Relaxed structures: TiNbCo5Al

One point defect at a time was put into TiNbCo5Al: Nb-on-Ti antisite; Al-on-Co antisite (next to 8 Co and 4 Nb); Nb vacancy. The perfect cell has 32 atoms. Its lattice was held, and the atoms relaxed.

TiNbCo5Al (P4/mmm), spin-polarized, relaxed in r2SCAN:
{"group": "P4/mmm", "cell": {"a": 3.816, "c": 6.564}, "sites": [["Al", "1d", 0.5, 0.5, 0.5], ["Co", "1c", 0.5, 0.5, 0], ["Co", "4i", 0, 0.5, 0.2619], ["Nb", "1a", 0, 0, 0], ["Ti", "1b", 0, 0, 0.5]]}

TiNbCo5Al (P4/mmm), spin-polarized, relaxed in PBEsol:
{"group": "P4/mmm", "cell": {"a": 3.765, "c": 6.621}, "sites": [["Al", "1d", 0.5, 0.5, 0.5], ["Co", "1c", 0.5, 0.5, 0], ["Co", "4i", 0, 0.5, 0.2595], ["Nb", "1a", 0, 0, 0], ["Ti", "1b", 0, 0, 0.5]]}

A neutral Nb-on-Ti antisite in TiNbCo5Al (P4/mmm), 32-atom cell, spin-polarized, relaxed in r2SCAN:
{"group": "I4/mmm", "cell": {"a": 7.632, "c": 13.128}, "sites": [["Al", "8h", 0.2478, 0.2478, 0.5], ["Co", "8f", 0.25, 0.25, 0.25], ["Co", "16n", 0, 0.2504, 0.3807], ["Co", "16n", 0, 0.2513, 0.12], ["Nb", "2a", 0, 0, 0], ["Nb", "4d", 0, 0.5, 0.25], ["Nb", "4e", 0, 0, 0.2512], ["Ti", "2b", 0, 0, 0.5], ["Ti", "4c", 0, 0.5, 0]]}

A neutral Nb-on-Ti antisite in TiNbCo5Al (P4/mmm), 32-atom cell, spin-polarized, relaxed in PBEsol:
{"group": "I4/mmm", "cell": {"a": 7.531, "c": 13.241}, "sites": [["Al", "8h", 0.2476, 0.2476, 0.5], ["Co", "8f", 0.25, 0.25, 0.25], ["Co", "16n", 0, 0.2504, 0.3796], ["Co", "16n", 0, 0.2512, 0.1208], ["Nb", "2a", 0, 0, 0], ["Nb", "4d", 0, 0.5, 0.25], ["Nb", "4e", 0, 0, 0.2509], ["Ti", "2b", 0, 0, 0.5], ["Ti", "4c", 0, 0.5, 0]]}

A neutral Al-on-Co antisite (next to 8 Co and 4 Nb) in TiNbCo5Al (P4/mmm), 32-atom cell, spin-polarized, relaxed in r2SCAN:
{"group": "I4/mmm", "cell": {"a": 7.632, "c": 13.128}, "sites": [["Al", "2b", 0, 0, 0.5], ["Al", "4d", 0, 0.5, 0.25], ["Al", "4e", 0, 0, 0.26], ["Co", "2a", 0, 0, 0], ["Co", "4c", 0, 0.5, 0], ["Co", "16n", 0, 0.2456, 0.1352], ["Co", "16n", 0, 0.2557, 0.3736], ["Nb", "8h", 0.2359, 0.2359, 0], ["Ti", "8f", 0.25, 0.25, 0.25]]}

A neutral Al-on-Co antisite (next to 8 Co and 4 Nb) in TiNbCo5Al (P4/mmm), 32-atom cell, spin-polarized, relaxed in PBEsol:
{"group": "I4/mmm", "cell": {"a": 7.531, "c": 13.241}, "sites": [["Al", "2b", 0, 0, 0.5], ["Al", "4d", 0, 0.5, 0.25], ["Al", "4e", 0, 0, 0.2559], ["Co", "2a", 0, 0, 0], ["Co", "4c", 0, 0.5, 0], ["Co", "16n", 0, 0.2491, 0.1327], ["Co", "16n", 0, 0.2549, 0.3728], ["Nb", "8h", 0.2384, 0.2384, 0], ["Ti", "8f", 0.25, 0.25, 0.25]]}

A neutral Nb vacancy in TiNbCo5Al (P4/mmm), 32-atom cell, spin-polarized, relaxed in r2SCAN:
{"group": "I4/mmm", "cell": {"a": 7.632, "c": 13.128}, "sites": [["Al", "8f", 0.25, 0.25, 0.25], ["Co", "8h", 0.244, 0.244, 0], ["Co", "16n", 0, 0.2465, 0.1259], ["Co", "16n", 0, 0.247, 0.3702], ["Nb", "2b", 0, 0, 0.5], ["Nb", "4c", 0, 0.5, 0], ["Ti", "4d", 0, 0.5, 0.25], ["Ti", "4e", 0, 0, 0.2472]]}

A neutral Nb vacancy in TiNbCo5Al (P4/mmm), 32-atom cell, spin-polarized, relaxed in PBEsol:
{"group": "I4/mmm", "cell": {"a": 7.531, "c": 13.241}, "sites": [["Al", "8f", 0.25, 0.25, 0.25], ["Co", "8h", 0.2462, 0.2462, 0], ["Co", "16n", 0, 0.2438, 0.1234], ["Co", "16n", 0, 0.2481, 0.3718], ["Nb", "2b", 0, 0, 0.5], ["Nb", "4c", 0, 0.5, 0], ["Ti", "4d", 0, 0.5, 0.25], ["Ti", "4e", 0, 0, 0.2481]]}
